Relaxed structures: CdZn5O6

Biaxial strain was applied to CdZn5O6 in the (0001) plane. Positive strain is tensile. Indices refer to the conventional cell of the ordered crystal (P3m1). The atoms and the rest of the lattice relaxed, so that the only stress is the imposed one.

CdZn5O6 (P3m1), -0.5% biaxial strain in the (0001) plane, relaxed in PBE (VASP):
{"group": "P3m1", "cell": {"a": 3.314, "c": 16.439}, "sites": [["Cd", "1a", 0, 0, 0.5045], ["O", "1a", 0, 0, 0.2831], ["O", "1a", 0, 0, 0.6408], ["O", "1a", 0, 0, 0.9618], ["O", "1c", "2/3", "1/3", 0.1224], ["O", "1c", "2/3", "1/3", 0.4423], ["O", "1c", "2/3", "1/3", 0.8013], ["Zn", "1a", 0, 0, 0.1615], ["Zn", "1a", 0, 0, 0.8402], ["Zn", "1c", "2/3", "1/3", 0.0008], ["Zn", "1c", "2/3", "1/3", 0.3221], ["Zn", "1c", "2/3", "1/3", 0.6797]]}

CdZn5O6 (P3m1), -1% biaxial strain in the (0001) plane, relaxed in PBE (VASP):
{"group": "P3m1", "cell": {"a": 3.298, "c": 16.511}, "sites": [["Cd", "1a", 0, 0, 0.5049], ["O", "1a", 0, 0, 0.2827], ["O", "1a", 0, 0, 0.6404], ["O", "1a", 0, 0, 0.9615], ["O", "1c", "2/3", "1/3", 0.1221], ["O", "1c", "2/3", "1/3", 0.4419], ["O", "1c", "2/3", "1/3", 0.801], ["Zn", "1a", 0, 0, 0.1619], ["Zn", "1a", 0, 0, 0.8406], ["Zn", "1c", "2/3", "1/3", 0.0012], ["Zn", "1c", "2/3", "1/3", 0.3225], ["Zn", "1c", "2/3", "1/3", 0.68]]}

CdZn5O6 (P3m1), -1.5% biaxial strain in the (0001) plane, relaxed in PBE (VASP):
{"group": "P3m1", "cell": {"a": 3.281, "c": 16.583}, "sites": [["Cd", "1a", 0, 0, 0.5053], ["O", "1a", 0, 0, 0.2824], ["O", "1a", 0, 0, 0.64], ["O", "1a", 0, 0, 0.9611], ["O", "1c", "2/3", "1/3", 0.1217], ["O", "1c", "2/3", "1/3", 0.4416], ["O", "1c", "2/3", "1/3", 0.8006], ["Zn", "1a", 0, 0, 0.1623], ["Zn", "1a", 0, 0, 0.8409], ["Zn", "1c", "2/3", "1/3", 0.0016], ["Zn", "1c", "2/3", "1/3", 0.3229], ["Zn", "1c", "2/3", "1/3", 0.6803]]}

CdZn5O6 (P3m1), -1.5% biaxial strain in the (0001) plane, other dimensions held, relaxed in PBE (VASP):
{"group": "P3m1", "cell": {"a": 3.281, "c": 16.366}, "sites": [["Cd", "1a", 0, 0, 0.5051], ["O", "1a", 0, 0, 0.2828], ["O", "1a", 0, 0, 0.6407], ["O", "1a", 0, 0, 0.9616], ["O", "1c", "2/3", "1/3", 0.1222], ["O", "1c", "2/3", "1/3", 0.4418], ["O", "1c", "2/3", "1/3", 0.8012], ["Zn", "1a", 0, 0, 0.1616], ["Zn", "1a", 0, 0, 0.8404], ["Zn", "1c", "2/3", "1/3", 0.001], ["Zn", "1c", "2/3", "1/3", 0.3222], ["Zn", "1c", "2/3", "1/3", 0.6799]]}
